Relaxed structures: InAl2N2P

In InAl2N2P, one N atom in 8 (next to 1 Al) was replaced by C or Ge. All runs used one cell of 24 atoms, in which the atoms and the lattice relaxed.

InAl2N2P (P3m1), relaxed in LDA (CP2K):
{"group": "P3m1", "cell": {"a": 3.449, "c": 8.659}, "sites": [["Al", "1b", "1/3", "2/3", 0.3024], ["Al", "1c", "2/3", "1/3", 0.6906], ["In", "1a", 0, 0, 0.9995], ["N", "1a", 0, 0, 0.7479], ["N", "1b", "1/3", "2/3", 0.0884], ["P", "1c", "2/3", "1/3", 0.4213]]}

C substituting for N (next to 1 Al) in InAl2N2P (P3m1), 1 in 8, relaxed in r2SCAN (VASP):
{"group": "P3m1", "cell": {"a": 6.901, "c": 8.853}, "sites": [["Al", "1a", 0, 0, 0.6977], ["Al", "1b", "1/3", "2/3", 0.3091], ["Al", "3d", 0.0003, 0.5001, 0.7036], ["Al", "3d", 0.3336, 0.1668, 0.3062], ["C", "1a", 0, 0, 0.9125], ["In", "1c", "2/3", "1/3", 0.999], ["In", "3d", 0.1645, 0.3289, 0.0018], ["N", "1c", "2/3", "1/3", 0.2486], ["N", "3d", 0.001, 0.5005, 0.9116], ["N", "3d", 0.1683, 0.3367, 0.2546], ["P", "1b", "1/3", "2/3", 0.5784], ["P", "3d", 0.3367, 0.1683, 0.5736]]}

C substituting for N (next to 1 Al) in InAl2N2P (P3m1), 1 in 8, relaxed in PBEsol (Quantum ESPRESSO):
{"group": "P3m1", "cell": {"a": 6.879, "c": 8.853}, "sites": [["Al", "1a", 0, 0, 0.6979], ["Al", "1b", "1/3", "2/3", 0.3079], ["Al", "3d", 0.0002, 0.5001, 0.7049], ["Al", "3d", 0.3336, 0.1668, 0.3047], ["C", "1a", 0, 0, 0.9135], ["In", "1c", "2/3", "1/3", 0.9995], ["In", "3d", 0.1645, 0.329, 0.0023], ["N", "1c", "2/3", "1/3", 0.2477], ["N", "3d", 0.0011, 0.5006, 0.9138], ["N", "3d", 0.1682, 0.3365, 0.2539], ["P", "1b", "1/3", "2/3", 0.5775], ["P", "3d", 0.3372, 0.1686, 0.5724]]}

C substituting for N (next to 1 Al) in InAl2N2P (P3m1), 1 in 8, relaxed in LDA (CP2K):
{"group": "P3m1", "cell": {"a": 6.843, "c": 8.784}, "sites": [["Al", "1a", 0, 0, 0.6979], ["Al", "1b", "1/3", "2/3", 0.3082], ["Al", "3d", 0.0003, 0.5001, 0.704], ["Al", "3d", 0.3336, 0.1668, 0.3053], ["C", "1a", 0, 0, 0.9127], ["In", "1c", "2/3", "1/3", 0.9993], ["In", "3d", 0.1643, 0.3287, 0.0022], ["N", "1c", "2/3", "1/3", 0.2485], ["N", "3d", 0.0012, 0.5006, 0.9124], ["N", "3d", 0.1682, 0.3365, 0.2545], ["P", "1b", "1/3", "2/3", 0.578], ["P", "3d", 0.3368, 0.1684, 0.5733]]}

Ge substituting for N (next to 1 Al) in InAl2N2P (P3m1), 1 in 8, relaxed in r2SCAN (VASP):
{"group": "P3m1", "cell": {"a": 7.031, "c": 8.984}, "sites": [["Al", "1a", 0, 0, 0.6276], ["Al", "1b", "1/3", "2/3", 0.3239], ["Al", "3d", 0.0039, 0.5019, 0.7065], ["Al", "3d", 0.3423, 0.1711, 0.3075], ["Ge", "1a", 0, 0, 0.8857], ["In", "1c", "2/3", "1/3", 0.9962], ["In", "3d", 0.1763, 0.3525, 0.0177], ["N", "1c", "2/3", "1/3", 0.2419], ["N", "3d", 0.0004, 0.5002, 0.914], ["N", "3d", 0.1713, 0.3426, 0.2638], ["P", "1b", "1/3", "2/3", 0.5889], ["P", "3d", 0.3587, 0.1794, 0.5691]]}

Ge substituting for N (next to 1 Al) in InAl2N2P (P3m1), 1 in 8, relaxed in PBEsol (Quantum ESPRESSO):
{"group": "P3m1", "cell": {"a": 6.99, "c": 9.0}, "sites": [["Al", "1a", 0, 0, 0.6198], ["Al", "1b", "1/3", "2/3", 0.3227], ["Al", "3d", 0.0049, 0.5024, 0.7101], ["Al", "3d", 0.3421, 0.171, 0.3059], ["Ge", "1a", 0, 0, 0.8786], ["In", "1c", "2/3", "1/3", 0.9974], ["In", "3d", 0.1747, 0.3494, 0.0189], ["N", "1c", "2/3", "1/3", 0.2407], ["N", "3d", 0.001, 0.5005, 0.9175], ["N", "3d", 0.1706, 0.3412, 0.2639], ["P", "1b", "1/3", "2/3", 0.588], ["P", "3d", 0.3642, 0.1821, 0.5678]]}

Ge substituting for N (next to 1 Al) in InAl2N2P (P3m1), 1 in 8, relaxed in LDA (CP2K):
{"group": "P3m1", "cell": {"a": 6.957, "c": 8.929}, "sites": [["Al", "1a", 0, 0, 0.6238], ["Al", "1b", "1/3", "2/3", 0.3227], ["Al", "3d", 0.0047, 0.5023, 0.7083], ["Al", "3d", 0.342, 0.171, 0.3065], ["Ge", "1a", 0, 0, 0.8814], ["In", "1c", "2/3", "1/3", 0.997], ["In", "3d", 0.1749, 0.3497, 0.0184], ["N", "1c", "2/3", "1/3", 0.2415], ["N", "3d", 0.0009, 0.5004, 0.9155], ["N", "3d", 0.1708, 0.3415, 0.2643], ["P", "1b", "1/3", "2/3", 0.5881], ["P", "3d", 0.3616, 0.1808, 0.5687]]}
